Relaxed structures: Ti4Mo2Si5

In Ti4Mo2Si5, one Si atom in 20 (next to 4 Mo, 3 Si and 3 Ti) was replaced by Ge or Sb. All runs used one cell of 44 atoms, in which the atoms and the lattice relaxed.

Ti4Mo2Si5 (C2/c), relaxed in r2SCAN:
{"group": "C2/c", "cell": {"a": 9.213, "b": 16.459, "c": 5.017, "beta": 122.99}, "sites": [["Mo", "8f", 0.2468, 0.4355, 0.7467], ["Si", "4e", 0, 0, 0.75], ["Si", "8f", 0.0876, 0.4372, 0.0876], ["Si", "8f", 0.2025, 0.2136, 0.2026], ["Ti", "4e", 0, 0.3105, 0.75], ["Ti", "4e", 0, 0.3105, 0.25], ["Ti", "8f", 0.1175, 0.1437, 0.6174]]}

Ti4Mo2Si5 (C2/c), relaxed in PBEsol:
{"group": "C2/c", "cell": {"a": 9.161, "b": 16.398, "c": 4.985, "beta": 122.97}, "sites": [["Mo", "8f", 0.2465, 0.4353, 0.7465], ["Si", "4e", 0, 0, 0.75], ["Si", "8f", 0.0887, 0.4369, 0.0887], ["Si", "8f", 0.2023, 0.2137, 0.2024], ["Ti", "4e", 0, 0.3105, 0.75], ["Ti", "4e", 0, 0.3105, 0.25], ["Ti", "8f", 0.1168, 0.1436, 0.6167]]}

Ge substituting for Si (next to 4 Mo, 3 Si and 3 Ti) in Ti4Mo2Si5 (C2/c), 1 in 20, relaxed in r2SCAN:
44
Lattice="7.7333 -0.0031 -5.0229 7.7336 -0.0031 5.0232 -3.8635 -8.2399 -2.5116" pbc="T T T"
Si 7.054 -7.209 -5.05
Mo 1.919 -7.18 -5
Ti 4.775 -5.878 -5.019
Si 6.165 -3.535 -5.032
Ti 7.725 -5.107 -3.774
Ti 3.869 -3.125 -3.767
Si 7.731 -0.006 -3.767
Mo -1.907 -7.176 -2.511
Si 0.682 -7.206 -2.514
Mo 5.812 -7.184 -2.511
Ge 8.451 -7.184 -2.509
Ti 2.962 -5.875 -2.511
Ti 10.726 -5.852 -2.512
Si 5.431 -4.725 -2.513
Si 1.568 -3.518 -2.511
Si 9.297 -3.523 -2.511
Ti 6.823 -2.373 -2.516
Mo 9.693 -1.069 -2.511
Si 4.545 -1.037 -2.505
Ti 0.007 -5.117 -1.258
Ti 3.867 -3.126 -1.256
Ti 11.602 -3.128 -1.257
Si 7.734 -0.007 -1.253
Ti 7.722 -5.103 -1.247
Mo 1.92 -7.181 -0.023
Si 7.054 -7.207 0.028
Ti 4.777 -5.873 -0.004
Si 2.303 -4.724 0.002
Si 10.036 -4.726 -0.002
Si 6.163 -3.52 0.009
Ti 0.906 -2.373 0
Ti 8.634 -2.379 0
Mo 5.773 -1.067 -0.001
Si 10.905 -1.051 0
Mo 13.515 -1.1 0.001
Si 3.187 -1.037 0
Ti 7.738 -5.116 1.257
Ti 3.866 -3.127 1.257
Si 7.735 -0.007 1.253
Si 5.442 -4.719 2.513
Ti 6.825 -2.371 2.517
Mo 9.693 -1.067 2.513
Si 4.545 -1.037 2.505
Si 7.731 -0.004 3.767

Ge substituting for Si (next to 4 Mo, 3 Si and 3 Ti) in Ti4Mo2Si5 (C2/c), 1 in 20, relaxed in PBEsol:
44
Lattice="7.6908 -0.0029 -4.9913 7.6911 -0.0029 4.9917 -3.8424 -8.2086 -2.4958" pbc="T T T"
Si 7.008 -7.175 -5.014
Mo 1.907 -7.15 -4.97
Ti 4.743 -5.857 -4.988
Si 6.133 -3.523 -5
Ti 7.683 -5.088 -3.75
Ti 3.848 -3.113 -3.744
Si 7.688 -0.006 -3.743
Si 0.685 -7.173 -2.498
Mo 5.783 -7.153 -2.495
Ge 8.411 -7.151 -2.494
Mo -1.895 -7.146 -2.495
Ti 2.951 -5.855 -2.495
Ti 10.671 -5.833 -2.496
Si 5.4 -4.706 -2.496
Si 1.558 -3.506 -2.495
Si 9.245 -3.51 -2.495
Ti 6.791 -2.362 -2.5
Mo 9.641 -1.067 -2.495
Si 4.528 -1.038 -2.491
Ti 0.007 -5.098 -1.25
Ti 7.68 -5.084 -1.24
Ti 3.845 -3.114 -1.248
Ti 11.538 -3.116 -1.249
Si 7.692 -0.007 -1.245
Mo 1.907 -7.151 -0.022
Si 7.008 -7.173 0.024
Ti 4.745 -5.853 -0.004
Si 2.292 -4.704 0.002
Si 9.983 -4.707 -0.002
Si 6.131 -3.507 0.008
Ti 0.894 -2.362 0
Ti 8.581 -2.368 0
Mo 5.739 -1.066 -0.001
Si 10.838 -1.053 0
Mo 13.439 -1.098 0.001
Si 3.161 -1.039 0
Ti 7.695 -5.097 1.249
Ti 3.845 -3.114 1.249
Si 7.692 -0.007 1.246
Si 5.411 -4.7 2.497
Ti 6.793 -2.36 2.501
Mo 9.641 -1.066 2.496
Si 4.528 -1.039 2.491
Si 7.689 -0.004 3.744

Sb substituting for Si (next to 4 Mo, 3 Si and 3 Ti) in Ti4Mo2Si5 (C2/c), 1 in 20, relaxed in r2SCAN:
44
Lattice="7.7526 -0.0058 -5.039 7.7529 -0.0059 5.0395 -3.8701 -8.2839 -2.5197" pbc="T T T"
Si 7.069 -7.243 -5.114
Si 6.169 -3.595 -5.078
Mo 1.936 -7.225 -4.986
Ti 4.782 -5.918 -5.034
Ti 7.73 -5.09 -3.809
Ti 3.885 -3.15 -3.774
Si 7.751 -0.014 -3.779
Mo -1.912 -7.21 -2.52
Si 0.685 -7.248 -2.526
Mo 5.807 -7.24 -2.519
Sb 8.526 -7.216 -2.513
Ti 2.972 -5.91 -2.518
Ti 10.836 -5.777 -2.522
Si 5.438 -4.768 -2.522
Si 1.578 -3.529 -2.518
Si 9.313 -3.52 -2.521
Ti 6.835 -2.398 -2.531
Mo 9.718 -1.067 -2.519
Si 4.556 -1.05 -2.491
Ti 0.026 -5.147 -1.27
Ti 11.634 -3.158 -1.268
Ti 3.876 -3.145 -1.259
Si 7.752 -0.024 -1.257
Ti 7.718 -5.076 -1.227
Mo 1.94 -7.228 -0.051
Ti 4.79 -5.898 -0.006
Si 2.316 -4.755 -0.004
Si 10.067 -4.761 0.004
Si 6.164 -3.53 0.037
Ti 0.901 -2.396 -0.002
Ti 8.625 -2.417 0.002
Mo 13.569 -1.199 0.005
Mo 5.783 -1.074 -0.001
Si 10.874 -1.12 0
Si 3.189 -1.044 0.001
Si 7.064 -7.239 0.076
Ti 7.769 -5.139 1.265
Ti 3.873 -3.147 1.263
Si 7.755 -0.021 1.258
Si 5.488 -4.732 2.52
Ti 6.845 -2.384 2.531
Mo 9.72 -1.074 2.52
Si 4.553 -1.049 2.492
Si 7.753 -0.011 3.78

Sb substituting for Si (next to 4 Mo, 3 Si and 3 Ti) in Ti4Mo2Si5 (C2/c), 1 in 20, relaxed in PBEsol:
44
Lattice="7.7102 -0.0056 -5.007 7.7105 -0.0057 5.0076 -3.8491 -8.2503 -2.5037" pbc="T T T"
Si 7.023 -7.206 -5.076
Mo 1.924 -7.193 -4.953
Ti 4.751 -5.897 -5.001
Si 6.136 -3.584 -5.044
Ti 7.689 -5.071 -3.784
Ti 3.864 -3.137 -3.75
Si 7.706 -0.014 -3.755
Mo -1.902 -7.178 -2.504
Si 0.687 -7.213 -2.51
Mo 5.779 -7.207 -2.503
Sb 8.486 -7.182 -2.497
Ti 2.962 -5.889 -2.502
Ti 10.78 -5.758 -2.506
Si 5.407 -4.747 -2.505
Si 1.567 -3.515 -2.502
Si 9.261 -3.507 -2.505
Ti 6.803 -2.386 -2.514
Si 4.538 -1.051 -2.478
Mo 9.667 -1.065 -2.503
Ti 0.027 -5.126 -1.262
Ti 3.855 -3.132 -1.251
Ti 11.571 -3.146 -1.26
Ti 7.677 -5.056 -1.219
Si 7.711 -0.025 -1.249
Mo 1.927 -7.195 -0.051
Ti 4.758 -5.876 -0.006
Si 2.305 -4.733 -0.002
Si 10.014 -4.74 0.003
Si 6.131 -3.517 0.035
Ti 0.889 -2.383 -0.002
Ti 8.574 -2.405 0.002
Mo 13.491 -1.197 0.004
Mo 5.749 -1.071 -0.001
Si 10.81 -1.12 0
Si 3.163 -1.046 0.001
Si 7.018 -7.203 0.07
Ti 7.727 -5.118 1.256
Ti 3.852 -3.133 1.255
Si 7.713 -0.021 1.25
Si 5.457 -4.712 2.503
Ti 6.813 -2.371 2.514
Si 4.535 -1.05 2.479
Mo 9.669 -1.071 2.503
Si 7.709 -0.01 3.756
